Relaxed structures from a DFT study of interstitial Fe in GaN (P63mc)

They can include metastable forms and reference structures, such as a clean host or a free molecule. Learned potentials proposed many of the starting structures, and made any amorphous part.

A periodic cell (FeGa36N36, charge +2, atomic moments summing to 3.7 μB), relaxed in r2SCAN:
73
Lattice="9.5516 0 0 4.7758 8.2719 0 0 0 10.3689" pbc="T T T"
Fe 4.791 8.265 1.396
N 3.225 1.843 1.943
N 6.354 1.843 1.942
N 9.565 1.841 1.925
N 4.79 4.55 1.942
N 7.971 4.582 1.943
N 11.163 4.582 1.942
N 6.395 7.333 1.927
N 9.566 7.347 1.942
N 12.741 7.335 1.927
Ga 4.79 0.907 2.601
Ga 3.197 3.665 2.602
Ga 6.384 3.666 2.6
Ga 9.566 3.702 2.595
Ga 8.007 6.403 2.597
Ga 11.126 6.404 2.596
Ga 1.748 0.985 2.728
Ga 7.833 0.987 2.727
Ga 4.793 6.261 2.726
N 4.794 0.917 4.542
N 3.204 3.67 4.543
N 6.383 3.669 4.542
N 9.569 3.667 4.531
N 7.975 6.429 4.532
N 11.165 6.431 4.531
N 1.62 0.918 4.604
N 7.967 0.919 4.604
N 4.795 6.415 4.604
Ga 3.227 1.848 5.219
Ga 6.359 1.848 5.219
Ga 9.57 1.849 5.207
Ga 4.793 4.559 5.219
Ga 7.971 4.587 5.175
Ga 11.165 4.588 5.175
Ga 6.4 7.338 5.209
Ga 12.741 7.338 5.208
Ga 9.569 7.354 5.175
N 9.563 1.833 7.147
N 7.966 4.581 7.117
N 11.16 4.582 7.118
N 6.387 7.338 7.149
N 9.564 7.349 7.117
N 12.744 7.339 7.149
N 3.204 1.833 7.151
N 6.37 1.833 7.151
N 4.788 4.575 7.152
Ga 1.612 0.913 7.747
Ga 7.962 0.915 7.746
Ga 9.562 3.687 7.739
Ga 4.789 6.414 7.748
Ga 7.992 6.411 7.739
Ga 11.137 6.414 7.739
Ga 4.788 0.905 7.782
Ga 3.192 3.668 7.781
Ga 6.383 3.668 7.782
N 1.617 0.916 9.716
N 4.792 0.911 9.733
N 7.967 0.918 9.714
N 3.197 3.672 9.733
N 6.385 3.671 9.734
N 9.566 3.72 9.694
N 4.795 6.419 9.718
N 8.021 6.401 9.694
N 11.119 6.404 9.695
Ga 9.567 1.918 10.207
Ga 6.463 7.302 10.212
Ga 12.679 7.304 10.207
Ga 3.208 1.838 10.357
Ga 6.375 1.837 10.356
Ga 4.791 4.579 10.357
Ga 7.968 4.585 10.361
Ga 11.165 4.587 10.36
Ga 9.568 7.355 10.36

A periodic cell (FeGa36N36, charge +4, atomic moments summing to 1.9 μB), relaxed in r2SCAN:
73
Lattice="9.5516 0 0 4.7758 8.2719 0 0 0 10.3689" pbc="T T T"
Ga 3.204 1.859 0.032
Ga 6.34 1.859 0.034
Ga 4.772 4.584 0.033
Ga 7.938 4.598 0.004
Fe 9.543 0.105 0.962
N 9.552 1.71 1.889
N 7.94 4.594 1.948
N 11.15 4.587 1.944
N 6.251 7.415 1.902
N 9.543 7.371 1.945
N 12.833 7.407 1.896
N 3.193 1.85 1.97
N 6.346 1.853 1.972
N 4.77 4.581 1.97
Ga 4.769 0.933 2.637
Ga 3.192 3.673 2.636
Ga 6.347 3.675 2.638
Ga 9.542 3.739 2.609
Ga 7.985 6.418 2.606
Ga 11.093 6.414 2.608
Ga 1.712 0.956 2.727
Ga 7.826 0.955 2.727
Ga 4.768 6.33 2.714
N 9.546 3.66 4.524
N 7.938 6.45 4.524
N 11.153 6.448 4.525
N 1.589 0.923 4.609
N 4.772 0.936 4.568
N 7.953 0.923 4.611
N 3.191 3.673 4.568
N 6.352 3.674 4.57
N 4.77 6.431 4.609
Ga 9.548 1.845 5.229
Ga 3.197 1.853 5.24
Ga 6.347 1.854 5.241
Ga 4.772 4.585 5.241
Ga 7.938 4.596 5.161
Ga 11.157 4.593 5.161
Ga 6.363 7.349 5.227
Ga 12.731 7.349 5.229
Ga 9.546 7.374 5.167
N 7.937 4.597 7.101
N 11.144 4.595 7.1
N 9.541 7.363 7.108
N 3.172 1.837 7.19
N 6.362 1.838 7.194
N 9.542 1.849 7.192
N 4.765 4.601 7.193
N 6.363 7.349 7.18
N 12.721 7.349 7.184
Ga 9.54 3.731 7.695
Ga 7.98 6.418 7.715
Ga 11.102 6.418 7.713
Ga 1.587 0.912 7.759
Ga 4.766 0.912 7.79
Ga 7.948 0.913 7.761
Ga 3.168 3.682 7.788
Ga 6.362 3.683 7.79
Ga 4.767 6.438 7.771
N 4.773 0.921 9.747
N 3.175 3.686 9.744
N 6.367 3.685 9.747
N 9.545 3.807 9.665
N 8.038 6.39 9.677
N 11.057 6.393 9.675
N 1.546 0.894 9.821
N 8.001 0.893 9.827
N 4.77 6.504 9.809
Ga 9.55 2.053 10.097
Ga 6.532 7.252 10.23
Ga 12.563 7.251 10.225
Ga 11.155 4.599 10.367
Ga 9.547 7.372 10.367

A periodic cell (FeGa36N36, charge +4, atomic moments summing to 3.8 μB), relaxed in r2SCAN:
73
Lattice="9.5516 0 0 4.7758 8.2719 0 0 0 10.3689" pbc="T T T"
Ga 3.189 1.849 0.009
Ga 6.351 1.85 0.01
Ga 4.771 4.588 0.009
Ga 7.946 4.599 0.007
Ga 11.152 4.599 0.004
Ga 9.549 7.372 0.003
Fe 9.546 0.011 1.218
N 9.544 1.799 1.945
N 6.319 7.383 1.943
N 12.773 7.382 1.938
N 3.203 1.856 1.956
N 6.333 1.857 1.957
N 4.768 4.568 1.957
N 7.945 4.596 1.953
N 11.143 4.593 1.951
N 9.544 7.363 1.95
Ga 4.766 0.923 2.616
Ga 3.178 3.676 2.616
Ga 6.356 3.677 2.617
Ga 9.541 3.715 2.604
Ga 7.981 6.418 2.602
Ga 11.095 6.413 2.604
Ga 1.722 1.004 2.733
Ga 7.812 1 2.732
Ga 4.766 6.281 2.73
N 9.549 3.675 4.534
N 7.947 6.446 4.531
N 11.149 6.445 4.53
N 1.597 0.932 4.61
N 4.773 0.933 4.554
N 7.947 0.932 4.611
N 3.188 3.68 4.556
N 6.359 3.681 4.556
N 4.772 6.432 4.61
Ga 3.208 1.861 5.234
Ga 6.342 1.861 5.234
Ga 9.55 1.859 5.219
Ga 4.775 4.579 5.234
Ga 7.952 4.602 5.176
Ga 11.153 4.601 5.175
Ga 6.377 7.357 5.218
Ga 9.552 7.372 5.172
Ga 12.723 7.356 5.218
N 7.942 4.595 7.114
N 11.141 4.594 7.113
N 9.542 7.364 7.111
N 3.179 1.842 7.168
N 6.352 1.844 7.169
N 9.541 1.85 7.165
N 4.766 4.59 7.169
N 6.364 7.352 7.163
N 12.719 7.352 7.162
Ga 9.538 3.71 7.733
Ga 7.974 6.419 7.733
Ga 11.103 6.418 7.733
Ga 1.586 0.924 7.753
Ga 4.761 0.914 7.796
Ga 7.94 0.923 7.753
Ga 3.166 3.677 7.796
Ga 6.359 3.678 7.799
Ga 4.764 6.426 7.751
N 4.77 0.923 9.743
N 3.177 3.683 9.743
N 6.367 3.684 9.746
N 9.546 3.763 9.691
N 8.019 6.404 9.691
N 11.08 6.406 9.691
N 4.773 6.453 9.746
N 1.564 0.916 9.755
N 7.971 0.92 9.751
Ga 9.543 1.986 10.174
Ga 6.478 7.29 10.175
Ga 12.62 7.293 10.173

A periodic cell (FeGa36N36, atomic moments summing to 1.9 μB), relaxed in r2SCAN:
73
Lattice="9.5516 0 0 4.7758 8.2719 0 0 0 10.3689" pbc="T T T"
Fe 0.05 0.035 1.574
N 3.203 1.845 1.95
N 6.341 1.847 1.945
N 9.501 1.978 1.883
N 4.773 4.562 1.945
N 7.963 4.594 1.941
N 11.145 4.595 1.94
N 6.459 7.228 1.886
N 9.554 7.349 1.939
N 12.65 7.295 1.913
Ga 4.777 0.907 2.582
Ga 3.177 3.678 2.582
Ga 6.377 3.678 2.579
Ga 9.551 3.716 2.592
Ga 7.995 6.408 2.592
Ga 11.119 6.416 2.589
Ga 1.688 0.971 2.702
Ga 7.873 0.968 2.677
Ga 4.779 6.33 2.675
N 4.784 0.921 4.533
N 3.192 3.679 4.534
N 6.374 3.678 4.532
N 9.559 3.683 4.542
N 7.971 6.434 4.542
N 11.147 6.433 4.539
N 1.623 0.934 4.608
N 7.948 0.932 4.591
N 4.783 6.415 4.589
Ga 3.22 1.856 5.206
Ga 6.354 1.853 5.2
Ga 9.557 1.85 5.186
Ga 4.784 4.574 5.199
Ga 7.962 4.595 5.175
Ga 11.154 4.596 5.178
Ga 6.382 7.348 5.186
Ga 9.559 7.358 5.178
Ga 12.734 7.35 5.182
N 3.2 1.844 7.138
N 6.357 1.843 7.136
N 9.552 1.839 7.128
N 4.778 4.579 7.135
N 7.955 4.589 7.118
N 11.153 4.59 7.122
N 6.372 7.347 7.128
N 12.733 7.348 7.124
N 9.555 7.357 7.121
Ga 1.602 0.921 7.743
Ga 7.953 0.919 7.746
Ga 9.553 3.684 7.75
Ga 4.775 6.423 7.745
Ga 4.778 0.916 7.786
Ga 3.186 3.675 7.786
Ga 6.371 3.675 7.784
Ga 7.97 6.426 7.75
Ga 11.139 6.428 7.754
N 1.622 0.933 9.68
N 4.781 0.919 9.733
N 7.942 0.931 9.683
N 3.189 3.677 9.733
N 6.374 3.678 9.732
N 9.558 3.708 9.686
N 4.778 6.41 9.682
N 7.991 6.42 9.687
N 11.131 6.425 9.694
Ga 9.555 1.878 10.279
Ga 6.404 7.333 10.281
Ga 12.716 7.34 10.297
Ga 3.186 1.837 10.362
Ga 6.375 1.838 10.362
Ga 4.781 4.599 10.362
Ga 7.967 4.598 10.361
Ga 11.148 4.599 10.358
Ga 9.558 7.352 10.358

A periodic cell (FeGa36N36, charge -2), relaxed in r2SCAN:
73
Lattice="9.5516 0 0 4.7758 8.2719 0 0 0 10.3689" pbc="T T T"
Ga 3.176 1.832 0.011
Ga 6.377 1.832 0.011
Ga 9.54 1.776 0.003
Ga 4.776 4.606 0.012
Ga 7.971 4.601 0.023
Ga 11.138 4.593 0.011
Ga 9.548 7.348 0.009
Ga 12.812 7.393 0.011
Fe 0.222 0.119 1.711
N 9.333 1.993 1.936
N 6.384 7.046 1.906
N 6.35 1.84 1.959
N 3.328 1.917 1.954
N 4.763 4.569 1.96
N 7.973 4.601 1.97
N 11.131 4.575 1.965
N 12.616 7.281 1.96
N 9.53 7.353 1.962
Ga 4.814 0.907 2.599
Ga 3.189 3.707 2.6
Ga 6.38 3.684 2.575
Ga 9.538 3.687 2.615
Ga 7.959 6.419 2.613
Ga 11.091 6.402 2.593
Ga 7.877 0.911 2.666
Ga 1.824 1.039 2.693
Ga 4.726 6.357 2.664
N 6.374 3.677 4.542
N 4.794 0.914 4.556
N 7.938 0.918 4.61
N 1.658 0.954 4.641
N 3.189 3.689 4.556
N 9.556 3.688 4.574
N 4.766 6.41 4.609
N 7.973 6.427 4.574
N 11.132 6.425 4.555
Ga 9.561 1.839 5.162
Ga 3.238 1.866 5.226
Ga 6.362 1.853 5.207
Ga 4.787 4.577 5.205
Ga 7.96 4.593 5.201
Ga 11.147 4.595 5.207
Ga 12.723 7.344 5.189
Ga 6.374 7.357 5.159
Ga 9.555 7.353 5.205
N 6.346 1.85 7.14
N 9.544 1.837 7.113
N 3.213 1.852 7.15
N 4.777 4.564 7.135
N 7.952 4.587 7.149
N 6.364 7.342 7.109
N 12.717 7.341 7.125
N 11.145 4.592 7.154
N 9.552 7.353 7.152
Ga 1.6 0.92 7.73
Ga 7.945 0.916 7.739
Ga 4.767 6.415 7.731
Ga 4.778 0.917 7.812
Ga 3.184 3.675 7.813
Ga 6.365 3.673 7.813
Ga 9.548 3.663 7.793
Ga 7.95 6.432 7.785
Ga 11.142 6.431 7.813
N 1.639 0.945 9.638
N 7.903 0.934 9.643
N 4.763 6.374 9.634
N 4.778 0.917 9.748
N 3.184 3.676 9.749
N 9.553 3.665 9.726
N 7.957 6.436 9.717
N 11.156 6.44 9.748
N 6.37 3.676 9.754
Ga 6.314 7.365 10.356

A periodic cell (FeGa36N36, charge -2, atomic moments summing to 1.9 μB), relaxed in r2SCAN:
73
Lattice="9.5516 0 0 4.7758 8.2719 0 0 0 10.3689" pbc="T T T"
Ga 7.97 4.598 -0.001
Fe 0.184 0.099 1.639
N 9.323 1.999 1.825
N 6.399 7.081 1.84
N 6.319 1.847 1.942
N 3.239 1.867 1.948
N 4.761 4.547 1.942
N 7.968 4.599 1.943
N 11.145 4.594 1.94
N 12.685 7.325 1.912
N 9.554 7.353 1.94
Ga 4.785 0.907 2.593
Ga 3.18 3.685 2.592
Ga 6.377 3.68 2.572
Ga 9.545 3.699 2.582
Ga 7.981 6.412 2.585
Ga 11.132 6.425 2.58
Ga 7.857 0.971 2.658
Ga 4.77 6.315 2.661
Ga 1.76 1.019 2.763
N 4.787 0.921 4.543
N 3.193 3.681 4.542
N 6.373 3.677 4.528
N 9.561 3.676 4.535
N 7.968 6.438 4.538
N 11.147 6.433 4.53
N 7.951 0.928 4.58
N 4.781 6.414 4.582
N 1.647 0.947 4.659
Ga 9.556 1.848 5.187
Ga 3.241 1.868 5.238
Ga 6.363 1.852 5.199
Ga 4.788 4.577 5.2
Ga 7.964 4.595 5.166
Ga 11.152 4.597 5.172
Ga 6.38 7.345 5.188
Ga 12.735 7.349 5.175
Ga 9.56 7.356 5.175
N 6.362 1.846 7.137
N 9.553 1.841 7.131
N 4.783 4.581 7.137
N 7.958 4.591 7.11
N 11.156 4.594 7.117
N 6.374 7.347 7.132
N 12.734 7.349 7.116
N 9.559 7.36 7.12
N 3.209 1.849 7.163
Ga 1.603 0.921 7.747
Ga 7.953 0.916 7.741
Ga 9.554 3.688 7.743
Ga 4.773 6.424 7.743
Ga 7.974 6.425 7.745
Ga 4.786 0.914 7.79
Ga 3.188 3.682 7.789
Ga 6.376 3.677 7.784
Ga 11.142 6.429 7.756
N 1.61 0.926 9.687
N 4.776 0.917 9.732
N 7.93 0.916 9.671
N 3.184 3.674 9.732
N 6.373 3.678 9.732
N 9.555 3.708 9.675
N 4.762 6.409 9.675
N 7.991 6.417 9.678
N 11.134 6.426 9.699
Ga 9.53 1.877 10.268
Ga 6.395 7.311 10.275
Ga 12.72 7.343 10.312
Ga 3.179 1.833 10.363
Ga 6.37 1.836 10.365
Ga 4.776 4.596 10.364
Ga 11.145 4.596 10.358
Ga 9.555 7.35 10.36

A periodic cell (FeGa36N36, charge -1, atomic moments summing to 1.1 μB), relaxed in r2SCAN:
73
Lattice="9.5516 0 0 4.7758 8.2719 0 0 0 10.3689" pbc="T T T"
Fe 9.603 0.246 1.613
N 3.236 1.844 1.948
N 6.328 1.837 1.947
N 9.415 2.055 1.859
N 4.773 4.561 1.942
N 7.956 4.607 1.945
N 11.148 4.591 1.941
N 6.413 7.186 1.918
N 12.684 7.247 1.937
N 9.553 7.344 1.943
Ga 4.784 0.9 2.587
Ga 3.182 3.677 2.575
Ga 6.377 3.676 2.57
Ga 9.546 3.737 2.594
Ga 4.779 6.366 2.638
Ga 7.978 6.417 2.589
Ga 11.127 6.411 2.584
Ga 7.837 0.944 2.698
Ga 1.743 0.951 2.714
N 4.788 0.912 4.539
N 3.19 3.677 4.529
N 6.377 3.674 4.528
N 9.559 3.687 4.548
N 7.978 6.427 4.545
N 11.142 6.426 4.54
N 1.645 0.932 4.631
N 7.934 0.928 4.617
N 4.783 6.416 4.572
Ga 9.561 1.843 5.162
Ga 3.231 1.858 5.21
Ga 6.349 1.854 5.207
Ga 4.785 4.575 5.178
Ga 7.962 4.594 5.183
Ga 11.155 4.595 5.183
Ga 6.384 7.341 5.171
Ga 12.734 7.341 5.171
Ga 9.56 7.35 5.19
N 3.211 1.843 7.137
N 6.353 1.842 7.137
N 9.554 1.839 7.111
N 4.781 4.557 7.11
N 7.952 4.591 7.126
N 11.157 4.591 7.127
N 6.372 7.338 7.108
N 12.734 7.337 7.107
N 9.556 7.35 7.136
Ga 1.607 0.913 7.723
Ga 7.954 0.909 7.726
Ga 9.554 3.68 7.749
Ga 4.778 6.402 7.714
Ga 4.781 0.913 7.797
Ga 3.19 3.67 7.789
Ga 6.37 3.67 7.791
Ga 7.958 6.431 7.775
Ga 11.151 6.429 7.777
N 1.633 0.938 9.642
N 7.937 0.926 9.646
N 4.78 6.349 9.622
N 4.785 0.916 9.738
N 3.186 3.666 9.733
N 6.381 3.664 9.735
N 9.558 3.721 9.68
N 7.954 6.446 9.712
N 11.161 6.443 9.717
Ga 9.555 1.871 10.263
Ga 6.305 7.358 10.334
Ga 12.809 7.351 10.335
Ga 3.181 1.825 10.36
Ga 6.39 1.823 10.362
Ga 4.783 4.581 10.359
Ga 7.964 4.61 10.365
Ga 11.152 4.605 10.358
Ga 9.556 7.346 10.358

A periodic cell (FeGa36N36, charge +1, atomic moments summing to 2.8 μB), relaxed in r2SCAN:
73
Lattice="9.5516 0 0 4.7758 8.2719 0 0 0 10.3689" pbc="T T T"
Fe 9.448 0.034 1.545
N 3.252 1.844 1.939
N 6.378 1.833 1.942
N 9.663 1.913 1.903
N 4.806 4.543 1.942
N 7.973 4.588 1.942
N 11.162 4.579 1.942
N 12.698 7.217 1.892
N 6.412 7.343 1.94
N 9.558 7.343 1.94
Ga 4.805 0.901 2.589
Ga 3.2 3.669 2.587
Ga 6.396 3.66 2.591
Ga 9.568 3.706 2.593
Ga 7.993 6.412 2.594
Ga 11.115 6.396 2.592
Ga 1.75 0.98 2.694
Ga 7.857 0.973 2.738
Ga 4.798 6.271 2.711
N 4.796 0.914 4.535
N 3.205 3.669 4.535
N 6.386 3.668 4.537
N 9.568 3.67 4.537
N 7.977 6.427 4.537
N 11.16 6.428 4.535
N 1.628 0.921 4.591
N 7.961 0.922 4.62
N 4.797 6.408 4.601
Ga 3.227 1.845 5.208
Ga 6.356 1.849 5.215
Ga 9.578 1.847 5.199
Ga 4.795 4.558 5.211
Ga 7.972 4.589 5.181
Ga 11.165 4.587 5.173
Ga 6.4 7.343 5.199
Ga 12.743 7.334 5.2
Ga 9.567 7.351 5.177
N 3.205 1.834 7.141
N 6.365 1.837 7.143
N 9.567 1.833 7.137
N 4.787 4.573 7.143
N 7.965 4.585 7.124
N 11.159 4.581 7.117
N 6.384 7.341 7.136
N 9.559 7.349 7.12
N 12.743 7.336 7.139
Ga 1.614 0.911 7.75
Ga 7.961 0.916 7.737
Ga 9.561 3.681 7.749
Ga 4.793 6.414 7.748
Ga 11.137 6.415 7.745
Ga 4.787 0.907 7.782
Ga 3.192 3.668 7.781
Ga 6.38 3.667 7.785
Ga 7.979 6.419 7.758
N 1.625 0.919 9.698
N 4.793 0.913 9.731
N 7.96 0.924 9.682
N 3.197 3.675 9.731
N 6.383 3.671 9.733
N 9.563 3.708 9.695
N 4.8 6.414 9.697
N 7.991 6.417 9.705
N 11.121 6.409 9.69
Ga 9.578 1.887 10.246
Ga 12.702 7.31 10.227
Ga 6.419 7.334 10.293
Ga 3.206 1.837 10.354
Ga 6.386 1.831 10.35
Ga 4.791 4.59 10.356
Ga 7.969 4.592 10.358
Ga 11.159 4.589 10.361
Ga 9.561 7.351 10.357

A periodic cell (FeGa36N36, charge +3, atomic moments summing to 4.6 μB), relaxed in r2SCAN:
73
Lattice="9.5516 0 0 4.7758 8.2719 0 0 0 10.3689" pbc="T T T"
Ga 3.216 1.841 0.003
Ga 6.37 1.84 0.004
Ga 4.793 4.57 0.002
Ga 7.965 4.584 0
Fe 4.788 8.268 1.201
N 9.568 1.785 1.938
N 4.791 4.554 1.949
N 7.966 4.581 1.945
N 11.164 4.58 1.944
N 6.344 7.367 1.934
N 9.565 7.351 1.944
N 12.786 7.362 1.933
N 3.222 1.841 1.95
N 6.356 1.843 1.951
Ga 4.789 0.911 2.615
Ga 3.2 3.664 2.614
Ga 6.38 3.665 2.616
Ga 9.565 3.701 2.599
Ga 8.003 6.406 2.599
Ga 11.123 6.403 2.601
Ga 1.743 0.985 2.733
Ga 7.832 0.984 2.734
Ga 4.788 6.264 2.73
N 9.569 3.661 4.528
N 7.97 6.432 4.528
N 11.169 6.432 4.528
N 1.617 0.917 4.609
N 4.794 0.919 4.551
N 7.97 0.917 4.609
N 3.207 3.666 4.551
N 6.38 3.666 4.553
N 4.794 6.416 4.607
Ga 3.226 1.846 5.227
Ga 6.361 1.845 5.229
Ga 9.569 1.848 5.214
Ga 4.793 4.559 5.227
Ga 7.97 4.585 5.168
Ga 11.168 4.585 5.166
Ga 6.398 7.338 5.213
Ga 12.741 7.338 5.214
Ga 9.569 7.356 5.168
N 7.965 4.582 7.11
N 11.164 4.58 7.109
N 9.563 7.351 7.11
N 3.2 1.829 7.166
N 6.376 1.831 7.168
N 9.564 1.836 7.162
N 4.789 4.58 7.166
N 6.386 7.338 7.16
N 12.743 7.339 7.161
Ga 1.61 0.912 7.741
Ga 7.967 0.912 7.744
Ga 9.564 3.701 7.719
Ga 4.789 6.417 7.744
Ga 8 6.407 7.72
Ga 11.128 6.408 7.718
Ga 4.788 0.903 7.783
Ga 3.192 3.668 7.782
Ga 6.386 3.669 7.783
N 1.596 0.905 9.746
N 4.794 0.909 9.737
N 3.197 3.672 9.736
N 6.389 3.671 9.737
N 9.568 3.75 9.684
N 4.795 6.443 9.749
N 8.043 6.387 9.684
N 11.097 6.391 9.683
N 7.995 0.904 9.751
Ga 9.572 1.974 10.167
Ga 6.507 7.277 10.173
Ga 12.633 7.275 10.174
Ga 11.172 4.585 10.367
Ga 9.569 7.359 10.366

A periodic cell (FeGa36N36, charge +1, atomic moments summing to 2.9 μB), relaxed in r2SCAN:
73
Lattice="9.5516 0 0 4.7758 8.2719 0 0 0 10.3689" pbc="T T T"
Fe 7.957 8.245 1.07
N 6.38 1.823 1.936
N 9.531 1.822 1.937
N 4.771 4.567 1.933
N 7.956 4.552 1.936
N 11.137 4.569 1.935
N 12.728 7.329 1.934
N 3.18 1.845 1.969
N 6.322 7.305 1.967
N 9.576 7.312 1.97
Ga 7.956 0.893 2.584
Ga 3.178 3.674 2.59
Ga 6.363 3.652 2.583
Ga 9.548 3.651 2.585
Ga 4.744 6.392 2.593
Ga 11.159 6.396 2.591
Ga 1.513 0.93 2.651
Ga 4.846 0.937 2.654
Ga 7.952 6.325 2.651
N 7.96 0.902 4.53
N 3.184 3.656 4.532
N 6.372 3.655 4.529
N 9.548 3.654 4.531
N 4.773 6.411 4.534
N 11.144 6.412 4.533
N 1.586 0.901 4.568
N 4.783 0.903 4.572
N 7.959 6.406 4.568
Ga 3.183 1.826 5.181
Ga 6.382 1.827 5.19
Ga 9.54 1.825 5.19
Ga 4.78 4.57 5.16
Ga 7.96 4.561 5.191
Ga 11.139 4.572 5.16
Ga 6.36 7.328 5.181
Ga 9.558 7.329 5.181
Ga 12.735 7.338 5.16
N 3.178 1.818 7.133
N 6.371 1.819 7.131
N 9.541 1.817 7.133
N 4.777 4.565 7.106
N 7.955 4.566 7.135
N 11.133 4.567 7.105
N 6.356 7.326 7.132
N 9.55 7.327 7.133
N 12.729 7.337 7.105
Ga 1.58 0.897 7.747
Ga 4.779 0.902 7.741
Ga 3.178 3.67 7.723
Ga 4.753 6.399 7.72
Ga 7.952 6.406 7.746
Ga 11.154 6.4 7.72
Ga 7.955 0.894 7.767
Ga 6.362 3.654 7.766
Ga 9.548 3.653 7.766
N 1.581 0.902 9.71
N 4.796 0.912 9.701
N 7.962 0.896 9.72
N 3.181 3.714 9.677
N 6.366 3.661 9.719
N 9.554 3.658 9.718
N 4.72 6.381 9.675
N 7.958 6.404 9.711
N 11.193 6.381 9.675
Ga 3.189 1.936 10.247
Ga 9.66 7.281 10.243
Ga 6.253 7.268 10.255
Ga 6.378 1.827 10.354
Ga 9.544 1.824 10.356
Ga 4.779 4.57 10.356
Ga 7.96 4.569 10.356
Ga 11.137 4.571 10.357
Ga 12.733 7.339 10.356

A periodic cell (FeGa70N70, charge +2, atomic moments summing to 3.7 μB), relaxed in r2SCAN:
141
Lattice="9.5516 5.5146 -5.1844 3.1839 11.0292 5.1844 11.1435 -2.7573 5.1844" pbc="T T T"
Fe 9.55 5.515 -3.772
N 7.945 4.587 -3.25
N 11.157 4.589 -3.248
N 9.553 7.367 -3.249
Ga 6.327 3.653 -2.581
Ga 9.552 3.504 -2.455
Ga 7.808 6.519 -2.454
Ga 11.298 6.521 -2.453
N 1.606 0.926 -0.65
N 6.371 3.677 -0.641
N 9.552 3.663 -0.578
N 12.733 3.681 -0.644
N 15.915 3.674 -0.635
N 7.949 6.44 -0.577
N 11.16 6.442 -0.575
N 14.333 6.435 -0.632
N 9.555 9.184 -0.645
N 12.74 9.193 -0.632
N 11.14 11.944 -0.635
Ga 3.204 1.849 -0.004
Ga 6.373 1.836 0.008
Ga 9.547 1.801 0.035
Ga 12.736 1.837 -0.005
Ga 4.777 4.6 0.008
Ga 7.946 4.587 0.037
Ga 11.159 4.588 0.037
Ga 14.326 4.6 0.008
Ga 17.493 4.604 -0.002
Ga 6.334 7.367 0.036
Ga 9.553 7.369 0.036
Ga 12.771 7.373 0.048
Ga 15.924 7.358 0.01
Ga 7.96 10.11 -0.005
Ga 11.148 10.106 0.008
Ga 14.334 10.11 0.01
Ga 12.734 12.847 -0.002
N 12.743 1.847 1.945
N 7.971 10.113 1.945
N 4.779 -0.912 1.955
N 6.382 1.843 1.956
N 9.548 1.839 1.968
N 15.919 1.84 1.951
N 3.231 1.865 1.953
N 1.599 4.594 1.955
N 4.787 4.605 1.956
N 7.956 4.594 1.968
N 11.139 4.595 1.97
N 14.315 4.601 1.956
N 17.467 4.619 1.954
N 6.366 7.35 1.968
N 9.549 7.349 1.969
N 19.103 7.348 1.952
N 12.739 7.355 1.98
N 15.914 7.359 1.96
N 11.142 10.098 1.956
N 14.329 10.103 1.96
N 17.51 10.11 1.957
N 12.733 12.818 1.954
N 9.552 12.866 1.951
N 15.915 12.869 1.951
Ga 4.814 0.922 2.606
Ga 7.963 0.917 2.602
Ga 11.151 0.942 2.565
Ga 14.322 0.917 2.591
Ga 3.205 3.708 2.606
Ga 6.368 3.677 2.607
Ga 9.547 3.678 2.604
Ga 12.732 3.68 2.599
Ga 15.882 3.674 2.599
Ga 4.775 6.437 2.602
Ga 7.959 6.429 2.604
Ga 11.146 6.435 2.606
Ga 14.329 6.436 2.605
Ga 17.496 6.464 2.601
Ga 20.699 6.479 2.6
Ga 6.391 9.186 2.565
Ga 9.553 9.187 2.598
Ga 12.738 9.192 2.605
Ga 15.92 9.192 2.598
Ga 19.101 9.195 2.589
Ga 7.955 11.944 2.591
Ga 11.123 11.918 2.599
Ga 14.346 11.921 2.601
Ga 17.513 11.945 2.589
Ga 15.962 14.686 2.6
N 9.541 -1.833 4.536
N 14.331 0.922 4.546
N 11.149 0.979 4.521
N 9.549 3.682 4.549
N 12.739 3.683 4.546
N 15.916 3.675 4.547
N 7.964 6.427 4.549
N 3.184 9.178 4.537
N 6.423 9.164 4.521
N 9.56 9.189 4.546
N 19.099 9.182 4.54
N 7.965 11.948 4.546
N 11.142 11.945 4.547
N 17.503 11.947 4.54
N 20.641 11.916 4.515
N 7.961 0.919 4.553
N 6.369 3.676 4.553
N 4.777 6.434 4.553
N 11.143 6.432 4.554
N 14.33 6.433 4.557
N 17.512 6.431 4.551
N 12.737 9.192 4.557
N 15.921 9.191 4.551
N 14.326 11.948 4.55
Ga 11.145 -0.827 5.033
Ga 4.858 10.065 5.035
Ga 22.203 12.818 5.032
Ga 9.538 1.858 5.184
Ga 12.754 1.861 5.187
Ga 7.96 4.595 5.191
Ga 11.143 4.594 5.182
Ga 14.324 4.598 5.188
Ga 6.379 7.331 5.183
Ga 9.551 7.352 5.182
Ga 12.734 7.351 5.182
Ga 15.918 7.356 5.182
Ga 7.989 10.114 5.187
Ga 11.144 10.105 5.187
Ga 14.33 10.107 5.182
Ga 17.513 10.111 5.175
Ga 20.683 10.086 5.183
Ga 19.077 12.868 5.183
N 11.143 4.585 7.131
N 14.327 4.59 7.139
N 12.728 7.349 7.144
N 15.926 7.35 7.144
N 9.542 7.358 7.131
N 11.138 10.113 7.139
N 14.328 10.118 7.144
N 17.517 10.113 7.13
Ga 11.12 6.42 7.739
Ga 14.326 6.426 7.744
Ga 12.728 9.195 7.743
Ga 15.929 9.196 7.741
Ga 12.734 3.682 7.78
Ga 9.556 9.187 7.78
